Relaxed structures: Sr3Pd2Ge4

Films of Sr3Pd2Ge4 were cut with (001) or (110) faces. Each has the bulk's composition, and bare surfaces. Indices refer to the conventional cell of the ordered crystal (C2/m). The in-plane lattice was held at the bulk's, and all atoms relaxed.

Sr3Pd2Ge4 (C2/m), relaxed in PBEsol:
{"group": "C2/m", "cell": {"a": 11.938, "b": 4.136, "c": 8.836, "beta": 98.14}, "sites": [["Ge", "4i", 0.052, 0, 0.3879], ["Ge", "4i", 0.2188, 0.5, 0.0636], ["Pd", "4i", 0.1083, 0.5, 0.2778], ["Sr", "2a", 0, 0, 0], ["Sr", "4i", 0.1695, 0.5, 0.6649]]}

The (001) surface of Sr3Pd2Ge4 (C2/m), 17.5 Å film, relaxed in r2SCAN:
18
Lattice="6.3837 0.014 0 -1.357 3.921 0 0 0 28.5494" pbc="T T F"
Ge 3.64 3.455 6.57
Sr 0.362 2.32 6.859
Pd 3.473 1.202 7.329
Ge 2.013 0.697 9.247
Sr 3.796 3.509 9.897
Ge 0.533 2.38 10.403
Pd 5.401 1.869 12.306
Sr 2.166 0.75 12.816
Ge 3.97 3.569 13.304
Ge 2.489 3.057 15.246
Sr 5.651 1.956 15.733
Pd 2.416 0.836 16.244
Ge 0.9 0.311 18.147
Sr 2.664 3.117 18.652
Ge -0.58 1.995 19.302
Pd 4.344 1.503 21.22
Sr 1.072 0.371 21.69
Ge 2.82 3.171 21.979

The (001) surface of Sr3Pd2Ge4 (C2/m), 17.5 Å film, relaxed in PBEsol:
18
Lattice="6.317 -0.0019 0 -1.3526 3.9082 0 0 0 28.5494" pbc="T T F"
Ge 3.678 3.461 6.652
Sr 0.418 2.333 6.939
Pd 3.493 1.209 7.404
Ge 2.021 0.699 9.292
Sr 3.779 3.496 9.942
Ge 0.553 2.38 10.452
Pd 5.352 1.852 12.324
Sr 2.148 0.743 12.834
Ge 3.919 3.545 13.302
Ge 2.457 3.038 15.247
Sr 5.581 1.932 15.715
Pd 2.376 0.822 16.225
Ge 0.858 0.297 18.098
Sr 2.596 3.087 18.608
Ge -0.61 1.977 19.258
Pd 4.235 1.466 21.145
Sr 0.993 0.344 21.611
Ge 2.698 3.122 21.897

The (110) surface of Sr3Pd2Ge4 (C2/m), 7.8 Å film, relaxed in r2SCAN:
18
Lattice="8.9227 0.0343 0 -0.8295 6.3296 0 0 0 19.9555" pbc="T T F"
Pd 2.089 0.652 6.775
Sr 5.5 1.377 6.804
Ge -0.041 1.871 6.859
Ge 4.724 4.547 7.817
Sr 8.121 5.047 7.961
Ge 2.577 5.602 8.257
Ge 7.889 1.824 9.044
Sr 2.375 2.399 9.215
Pd 5.773 3.102 9.48
Pd 1.475 5.452 10.476
Sr 4.872 6.156 10.741
Ge 0.188 0.401 10.912
Ge 4.671 2.953 11.698
Sr 8.049 3.542 11.995
Ge 2.524 4.008 12.139
Ge 8.118 0.354 13.096
Sr 2.578 0.848 13.151
Pd 5.988 1.573 13.18

The (110) surface of Sr3Pd2Ge4 (C2/m), 7.8 Å film, relaxed in PBEsol:
18
Lattice="8.836 0.0002 0 -0.8453 6.2602 0 0 0 19.9555" pbc="T T F"
Pd 2.086 0.657 6.791
Sr 5.445 1.349 6.831
Ge -0.022 1.884 6.854
Ge 4.7 4.497 7.839
Sr 8.034 4.967 7.987
Ge 2.518 5.499 8.255
Ge 7.801 1.747 9.046
Sr 2.351 2.347 9.224
Pd 5.717 3.04 9.492
Pd 1.429 5.39 10.463
Sr 4.794 6.082 10.732
Ge 0.19 0.422 10.91
Ge 4.628 2.93 11.7
Sr 7.947 3.463 11.969
Ge 2.445 3.932 12.117
Ge 8.013 0.285 13.101
Sr 2.546 0.82 13.124
Pd 5.905 1.512 13.165
